Relaxed structures: Ba3SiO5

In Ba3SiO5, one Si atom in 4 was replaced by Cd, Te or Au. All runs used one cell of 36 atoms, in which the atoms and the lattice relaxed.

Ba3SiO5 (I4/mcm), relaxed in r2SCAN+D4:
{"group": "I4/mcm", "cell": {"a": 7.275, "c": 11.254}, "sites": [["Ba", "4a", 0, 0, 0.25], ["Ba", "8h", 0.1821, 0.3179, 0.5], ["O", "4c", 0, 0, 0], ["O", "16l", 0.1275, 0.3725, 0.1627], ["Si", "4b", 0, 0.5, 0.25]]}

Ba3SiO5 (I4/mcm), relaxed in HISS:
{"group": "I4/mcm", "cell": {"a": 7.271, "c": 11.215}, "sites": [["Ba", "4a", 0, 0, 0.25], ["Ba", "8h", 0.1828, 0.3172, 0.5], ["O", "4c", 0, 0, 0], ["O", "16l", 0.1266, 0.3734, 0.1627], ["Si", "4b", 0, 0.5, 0.25]]}

Cd substituting for Si in Ba3SiO5 (I4/mcm), 1 in 4, spin-polarized, relaxed in r2SCAN:
{"group": "P-4", "cell": {"a": 7.281, "c": 11.675}, "sites": [["Ba", "2g", 0, 0.5, 0.4996], ["Ba", "2g", 0, 0.5, 0.9906], ["Ba", "4h", 0.174, 0.1773, 0.256], ["Ba", "4h", 0.3175, 0.6792, 0.2538], ["Cd", "1c", 0.5, 0.5, 0], ["O", "2g", 0, 0.5, 0.2443], ["O", "2g", 0, 0.5, 0.7322], ["O", "4h", 0.1197, 0.1353, 0.9143], ["O", "4h", 0.126, 0.87, 0.4161], ["O", "4h", 0.3228, 0.6119, 0.878], ["O", "4h", 0.3649, 0.3802, 0.4153], ["Si", "1a", 0, 0, 0], ["Si", "1b", 0, 0, 0.5], ["Si", "1d", 0.5, 0.5, 0.5]]}

Cd substituting for Si in Ba3SiO5 (I4/mcm), 1 in 4, spin-polarized, relaxed in PBEsol:
{"group": "P-4", "cell": {"a": 7.195, "c": 11.633}, "sites": [["Ba", "2g", 0, 0.5, 0.4985], ["Ba", "2g", 0, 0.5, 0.9933], ["Ba", "4h", 0.1764, 0.8233, 0.7435], ["Ba", "4h", 0.3185, 0.6804, 0.2529], ["Cd", "1c", 0.5, 0.5, 0], ["O", "2g", 0, 0.5, 0.238], ["O", "2g", 0, 0.5, 0.7237], ["O", "4h", 0.1187, 0.1396, 0.9133], ["O", "4h", 0.1234, 0.8639, 0.4151], ["O", "4h", 0.3186, 0.6114, 0.8787], ["O", "4h", 0.3578, 0.3849, 0.4141], ["Si", "1a", 0, 0, 0], ["Si", "1b", 0, 0, 0.5], ["Si", "1d", 0.5, 0.5, 0.5]]}

Cd substituting for Si in Ba3SiO5 (I4/mcm), 1 in 4, spin-polarized, relaxed in r2SCAN+D4:
{"group": "P-4", "cell": {"a": 7.252, "c": 11.658}, "sites": [["Ba", "2g", 0, 0.5, 0.5], ["Ba", "2g", 0, 0.5, 0.9909], ["Ba", "4h", 0.1734, 0.1767, 0.2562], ["Ba", "4h", 0.3182, 0.6787, 0.2535], ["Cd", "1c", 0.5, 0.5, 0], ["O", "2g", 0, 0.5, 0.2456], ["O", "2g", 0, 0.5, 0.7336], ["O", "4h", 0.1213, 0.1348, 0.9143], ["O", "4h", 0.1273, 0.8703, 0.4161], ["O", "4h", 0.3245, 0.6151, 0.8781], ["O", "4h", 0.366, 0.3782, 0.4152], ["Si", "1a", 0, 0, 0], ["Si", "1b", 0, 0, 0.5], ["Si", "1d", 0.5, 0.5, 0.5]]}

Cd substituting for Si in Ba3SiO5 (I4/mcm), 1 in 4, spin-polarized, relaxed in HSE06:
{"group": "P-4", "cell": {"a": 7.345, "c": 11.571}, "sites": [["Ba", "2g", 0, 0.5, 0.4999], ["Ba", "2g", 0, 0.5, 0.9854], ["Ba", "4h", 0.1684, 0.1835, 0.2534], ["Ba", "4h", 0.314, 0.6729, 0.2546], ["Cd", "1c", 0.5, 0.5, 0], ["O", "2g", 0, 0.5, 0.2662], ["O", "2g", 0, 0.5, 0.7504], ["O", "4h", 0.1073, 0.1438, 0.5849], ["O", "4h", 0.1256, 0.1265, 0.913], ["O", "4h", 0.3067, 0.5987, 0.8761], ["O", "4h", 0.359, 0.6102, 0.5852], ["Si", "1a", 0, 0, 0], ["Si", "1b", 0, 0, 0.5], ["Si", "1d", 0.5, 0.5, 0.5]]}

Cd substituting for Si in Ba3SiO5 (I4/mcm), 1 in 4, spin-polarized, relaxed in HISS:
{"group": "P-4", "cell": {"a": 7.31, "c": 11.525}, "sites": [["Ba", "2g", 0, 0.5, 0.4976], ["Ba", "2g", 0, 0.5, 0.9875], ["Ba", "4h", 0.1672, 0.1824, 0.2528], ["Ba", "4h", 0.3146, 0.6705, 0.253], ["Cd", "1c", 0.5, 0.5, 0], ["O", "2g", 0, 0.5, 0.2606], ["O", "2g", 0, 0.5, 0.7442], ["O", "4h", 0.1125, 0.1398, 0.5846], ["O", "4h", 0.1222, 0.1293, 0.9131], ["O", "4h", 0.3085, 0.6014, 0.8767], ["O", "4h", 0.3607, 0.6125, 0.5851], ["Si", "1a", 0, 0, 0], ["Si", "1b", 0, 0, 0.5], ["Si", "1d", 0.5, 0.5, 0.5]]}

Te substituting for Si in Ba3SiO5 (I4/mcm), 1 in 4, relaxed in r2SCAN:
36
Lattice="-7.2978 -0.0146 -0.004 -0.0145 -7.3938 -0.0738 0.0063 0.1173 11.5871" pbc="T T T"
O -3.66 -3.693 0.253
O -6.845 -5.163 1.504
O -2.707 -6.508 1.823
O -0.734 -2.677 1.784
O -4.701 -0.822 1.914
Si -3.704 -7.364 2.823
Te -6.822 -3.705 2.848
Ba -3.264 -3.731 2.805
Ba -0.106 0.016 2.969
O -4.512 -6.343 3.843
O -0.789 -4.622 3.938
O -2.802 -0.972 3.864
O -6.739 -2.304 4.252
O -0.057 -7.202 5.782
Ba -2.324 -5.965 5.794
Ba -5.014 -1.241 5.803
Ba -5.962 -4.997 5.879
Ba -1.396 -2.218 5.897
O -3.666 -3.643 5.953
O -4.708 -6.475 7.646
O -0.874 -4.575 7.672
O -6.445 -2.598 7.694
O -2.674 -0.736 7.681
Ba -3.672 -3.602 8.62
Ba -0.02 0.079 8.641
Si -0.015 -3.586 8.668
Si -3.673 0.081 8.69
O -2.861 -6.296 9.597
O -6.299 -4.443 9.646
O -1.037 -2.752 9.652
O -4.463 -0.958 9.682
O -0.029 0.002 11.26
Ba -1.408 -5.013 11.379
Ba -5.928 -2.215 11.442
Ba -5.048 -5.988 11.508
Ba -2.29 -1.238 11.535

Te substituting for Si in Ba3SiO5 (I4/mcm), 1 in 4, relaxed in PBEsol:
36
Lattice="-7.2198 -0.0196 -0.0062 -0.0196 -7.3123 -0.0768 0.0098 0.1211 11.5452" pbc="T T T"
O -3.628 -3.654 0.294
O -6.779 -5.15 1.487
O -2.666 -6.448 1.79
O -0.741 -2.628 1.767
O -4.694 -0.81 1.906
Si -3.677 -7.281 2.808
Te -6.739 -3.677 2.823
Ba -3.224 -3.697 2.785
Ba -0.111 0.01 2.985
O -4.461 -6.228 3.83
O -0.797 -4.584 3.927
O -2.778 -0.979 3.864
O -6.632 -2.294 4.256
O -0.058 -7.122 5.723
Ba -2.303 -5.892 5.768
Ba -5.902 -4.936 5.844
Ba -4.949 -1.224 5.788
Ba -1.375 -2.194 5.87
O -3.627 -3.6 5.977
O -4.694 -6.41 7.606
O -0.852 -4.548 7.628
O -2.613 -0.711 7.634
O -6.382 -2.537 7.656
Si -3.649 -7.229 8.579
Ba -3.635 -3.562 8.584
Si -0.015 -3.54 8.637
Ba -0.021 0.086 8.594
O -2.84 -6.192 9.564
O -6.205 -4.38 9.626
O -1.063 -2.726 9.624
O -4.393 -0.98 9.657
O -0.023 0.008 11.171
Ba -1.395 -4.956 11.334
Ba -5.862 -2.187 11.403
Ba -4.994 -5.926 11.459
Ba -2.258 -1.22 11.489

Te substituting for Si in Ba3SiO5 (I4/mcm), 1 in 4, relaxed in r2SCAN+D4:
36
Lattice="-7.2716 -0.0141 -0.0036 -0.014 -7.3651 -0.0731 0.0056 0.1159 11.5643" pbc="T T T"
O -3.65 -3.68 0.241
O -6.811 -5.14 1.497
O -2.701 -6.474 1.821
O -0.737 -2.665 1.782
O -4.674 -0.84 1.91
Si -3.692 -7.336 2.819
Te -6.792 -3.688 2.843
Ba -3.255 -3.704 2.806
Ba -0.104 0.016 2.954
O -4.516 -6.323 3.832
O -0.784 -4.609 3.93
O -2.783 -0.959 3.865
O -6.712 -2.288 4.244
O -0.055 -7.176 5.789
Ba -2.319 -5.948 5.777
Ba -4.993 -1.231 5.795
Ba -5.944 -4.972 5.866
O -3.654 -3.628 5.918
Ba -1.388 -2.212 5.887
O -4.676 -6.428 7.631
O -0.89 -4.553 7.656
O -6.408 -2.6 7.678
O -2.672 -0.75 7.667
Si -3.673 -7.284 8.6
Ba -3.659 -3.592 8.597
Ba -0.02 0.083 8.633
Si -0.017 -3.576 8.65
O -2.832 -6.283 9.583
O -6.285 -4.446 9.625
O -1.027 -2.73 9.634
O -4.468 -0.946 9.661
O -0.03 0.001 11.259
Ba -1.403 -4.988 11.36
Ba -5.913 -2.214 11.418
Ba -5.023 -5.969 11.485
Ba -2.289 -1.23 11.515

Te substituting for Si in Ba3SiO5 (I4/mcm), 1 in 4, relaxed in HSE06:
36
Lattice="-7.3171 -0.015 -0.0042 -0.0149 -7.4202 -0.0765 0.0066 0.1222 11.5657" pbc="T T T"
O -3.66 -3.701 0.304
O -6.891 -5.188 1.513
O -2.694 -6.587 1.798
O -0.702 -2.684 1.769
O -4.786 -0.742 1.918
Si -3.716 -7.395 2.811
Ba -3.267 -3.787 2.794
Te -6.853 -3.727 2.844
Ba -0.121 0.009 2.985
O -2.861 -1.04 3.824
O -4.436 -6.334 3.856
O -0.803 -4.624 3.925
O -6.773 -2.333 4.245
O -0.062 -7.217 5.695
Ba -2.312 -5.956 5.808
Ba -5.041 -1.268 5.778
Ba -5.96 -5.037 5.867
Ba -1.412 -2.208 5.88
O -3.676 -3.653 6.026
O -4.783 -6.581 7.623
O -0.793 -4.623 7.651
O -6.519 -2.545 7.685
O -2.64 -0.664 7.663
Si -3.702 -7.332 8.597
Ba -3.685 -3.597 8.635
Ba -0.019 0.07 8.587
Si -0.007 -3.584 8.654
O -2.946 -6.251 9.563
O -6.267 -4.373 9.639
O -1.084 -2.817 9.631
O -4.395 -0.996 9.679
O -0.028 0.007 11.162
Ba -1.416 -5.052 11.348
Ba -5.918 -2.187 11.432
Ba -5.083 -5.985 11.492
Ba -2.266 -1.26 11.507

Te substituting for Si in Ba3SiO5 (I4/mcm), 1 in 4, relaxed in HISS:
36
Lattice="-7.2778 -0.0125 -0.004 -0.0123 -7.3781 -0.0738 0.0063 0.1178 11.5201" pbc="T T T"
O -3.64 -3.681 0.264
O -6.842 -5.141 1.511
O -2.692 -6.519 1.807
O -0.697 -2.68 1.774
O -4.726 -0.771 1.907
Si -3.694 -7.35 2.804
Te -6.805 -3.699 2.837
Ba -3.245 -3.75 2.799
Ba -0.117 0.011 2.958
O -4.447 -6.319 3.837
O -2.822 -1.006 3.815
O -0.773 -4.602 3.911
O -6.744 -2.309 4.215
O -0.057 -7.185 5.713
Ba -2.308 -5.937 5.775
Ba -5.935 -4.994 5.846
Ba -5.01 -1.249 5.756
O -3.653 -3.635 5.941
Ba -1.4 -2.204 5.861
O -4.728 -6.509 7.599
O -0.829 -4.58 7.63
O -6.452 -2.569 7.648
O -2.65 -0.693 7.637
Si -3.681 -7.295 8.566
Ba -3.663 -3.581 8.599
Si -0.008 -3.571 8.619
Ba -0.022 0.069 8.568
O -2.899 -6.249 9.534
O -6.257 -4.384 9.596
O -1.048 -2.769 9.591
O -4.408 -0.975 9.633
O -0.03 0.007 11.161
Ba -1.403 -5.013 11.309
Ba -5.045 -5.96 11.446
Ba -5.899 -2.191 11.387
Ba -2.271 -1.245 11.472

Au substituting for Si in Ba3SiO5 (I4/mcm), 1 in 4, spin-polarized, relaxed in r2SCAN:
36
Lattice="-7.3106 0.0301 0 0.0301 -7.3049 0 0 0 11.6838" pbc="T T T"
O -6.043 -4.218 1.51
O -1.248 -3.057 1.51
O -2.608 -6.451 1.926
O -4.683 -0.823 1.926
Au 0.01 -3.652 2.922
Ba -3.645 -3.637 2.867
Si -3.66 0.015 2.92
Ba -0.005 0 2.957
O -4.494 -6.291 3.906
O -2.797 -0.983 3.906
O -1.315 -4.129 4.314
O -5.976 -3.145 4.314
O -0.005 0 5.489
Ba -2.346 -5.904 5.877
Ba -4.945 -1.371 5.877
Ba -5.958 -5.043 5.974
Ba -1.332 -2.232 5.974
O -3.645 -3.637 6.225
O -4.669 -6.496 7.786
O -0.827 -4.677 7.786
O -6.464 -2.598 7.786
O -2.622 -0.779 7.786
Si 0.01 -3.652 8.763
Ba -3.645 -3.637 8.805
Si -3.66 0.015 8.773
Ba -0.005 0 8.81
O -6.306 -4.488 9.748
O -0.985 -2.786 9.748
O -2.814 -6.276 9.77
O -4.477 -0.999 9.77
O -0.005 0 11.527
Ba -4.94 -5.941 11.639
Ba -1.309 -5.029 11.571
O -3.645 -3.637 11.641
Ba -5.982 -2.246 11.571
Ba -2.351 -1.334 11.639

Au substituting for Si in Ba3SiO5 (I4/mcm), 1 in 4, spin-polarized, relaxed in PBEsol:
36
Lattice="-7.2311 0.0299 0 0.0299 -7.2189 0 0 0 11.6226" pbc="T T T"
O -5.958 -4.173 1.506
O -1.253 -3.016 1.506
O -2.567 -6.361 1.907
O -4.644 -0.828 1.907
Ba -3.606 -3.594 2.856
Au 0.01 -3.609 2.912
Si -3.621 0.015 2.907
Ba -0.005 0 2.932
O -4.46 -6.206 3.9
O -2.751 -0.983 3.9
O -1.32 -4.086 4.3
O -5.892 -3.103 4.3
O -0.005 0 5.452
Ba -2.32 -5.837 5.843
Ba -4.891 -1.352 5.843
Ba -5.895 -4.985 5.935
Ba -1.316 -2.204 5.935
O -3.606 -3.594 6.195
O -4.633 -6.409 7.732
O -0.83 -4.636 7.73
O -6.381 -2.553 7.73
O -2.579 -0.78 7.732
Si 0.01 -3.609 8.715
Si -3.621 0.015 8.727
Ba -3.606 -3.594 8.77
Ba -0.005 0 8.777
O -2.769 -6.189 9.73
O -6.229 -4.453 9.708
O -0.983 -2.736 9.708
O -4.443 -1 9.73
Ba -1.297 -4.962 11.52
O -3.606 -3.594 11.53
Ba -5.915 -2.227 11.52
O -0.005 0 11.471
Ba -4.882 -5.866 11.582
Ba -2.33 -1.323 11.582

Au substituting for Si in Ba3SiO5 (I4/mcm), 1 in 4, spin-polarized, relaxed in r2SCAN+D4:
36
Lattice="-7.2831 0.0264 0 0.0263 -7.2781 0 0 0 11.6606" pbc="T T T"
O -6.016 -4.209 1.508
O -1.251 -3.043 1.508
O -2.606 -6.418 1.922
O -4.661 -0.834 1.922
Ba -3.634 -3.626 2.87
Au 0.008 -3.639 2.917
Si -3.647 0.013 2.914
Ba -0.005 0 2.951
O -4.493 -6.275 3.899
O -2.774 -0.977 3.899
O -1.312 -4.128 4.307
O -5.955 -3.123 4.307
O -0.005 0 5.489
Ba -2.343 -5.892 5.865
Ba -4.924 -1.359 5.865
Ba -5.945 -5.022 5.96
Ba -1.322 -2.229 5.96
O -3.634 -3.626 6.198
O -4.647 -6.457 7.768
O -0.839 -4.654 7.771
O -6.428 -2.597 7.771
O -2.62 -0.794 7.768
Si 0.008 -3.639 8.746
Ba -3.634 -3.626 8.779
Si -3.647 0.013 8.755
Ba -0.005 0 8.795
O -2.79 -6.263 9.75
O -6.29 -4.489 9.73
O -0.977 -2.763 9.73
O -4.477 -0.989 9.75
Ba -1.304 -5.009 11.549
Ba -5.963 -2.243 11.549
O -0.005 0 11.522
Ba -4.92 -5.925 11.617
O -3.634 -3.626 11.598
Ba -2.347 -1.327 11.617

Au substituting for Si in Ba3SiO5 (I4/mcm), 1 in 4, spin-polarized, relaxed in HSE06:
36
Lattice="-7.3388 0.0495 0 0.0495 -7.3196 0 0 0 11.6848" pbc="T T T"
O -3.65 -3.635 0.019
O -6.106 -4.21 1.523
O -1.193 -3.06 1.523
O -2.546 -6.526 1.937
O -4.753 -0.744 1.937
Ba -3.65 -3.635 2.85
Au 0.02 -3.66 2.928
Si -3.675 0.025 2.927
Ba -0.005 0 2.941
O -4.411 -6.233 3.909
O -2.889 -1.037 3.909
O -1.287 -4.087 4.31
O -6.012 -3.183 4.31
O -0.005 0 5.401
Ba -2.327 -5.869 5.892
Ba -4.972 -1.401 5.892
Ba -5.936 -5.069 5.989
Ba -1.363 -2.201 5.989
O -3.65 -3.635 6.292
O -4.716 -6.579 7.786
O -0.754 -4.729 7.777
O -6.545 -2.541 7.777
O -2.584 -0.691 7.786
Si 0.02 -3.66 8.755
Si -3.675 0.025 8.776
Ba -0.005 0 8.818
Ba -3.65 -3.635 8.853
O -6.282 -4.42 9.742
O -1.017 -2.85 9.742
O -2.887 -6.226 9.774
O -4.413 -1.044 9.774
O -0.005 0 11.427
Ba -4.96 -5.915 11.63
Ba -1.329 -5.037 11.564
Ba -5.971 -2.233 11.564
Ba -2.339 -1.355 11.63

Au substituting for Si in Ba3SiO5 (I4/mcm), 1 in 4, spin-polarized, relaxed in HISS:
36
Lattice="-7.3029 0.02 0 0.0199 -7.3072 0 0 0 11.5958" pbc="T T T"
O -5.944 -4.113 1.497
O -1.349 -3.174 1.497
O -2.622 -6.473 1.9
O -4.672 -0.814 1.9
Au 0.005 -3.654 2.881
Si -3.657 0.01 2.893
Ba -3.647 -3.644 3.003
Ba -0.005 0 2.987
O -4.494 -6.31 3.877
O -2.8 -0.978 3.877
O -1.318 -4.125 4.27
O -5.976 -3.162 4.27
O -0.005 0 5.483
Ba -2.332 -5.9 5.828
Ba -4.962 -1.388 5.828
Ba -5.956 -5.035 5.915
Ba -1.337 -2.252 5.915
O -3.647 -3.644 6.227
O -4.704 -6.557 7.741
O -0.817 -4.68 7.736
O -6.476 -2.607 7.736
O -2.589 -0.731 7.741
Si 0.005 -3.654 8.702
Ba -3.647 -3.644 8.688
Si -3.657 0.01 8.724
Ba -0.005 0 8.678
O -2.879 -6.251 9.72
O -6.305 -4.485 9.682
O -0.988 -2.802 9.682
O -4.414 -1.036 9.72
O -3.647 -3.644 11.317
O -0.005 0 11.444
Ba -1.268 -5.05 11.464
Ba -6.025 -2.237 11.464
Ba -4.999 -5.985 11.589
Ba -2.295 -1.302 11.589
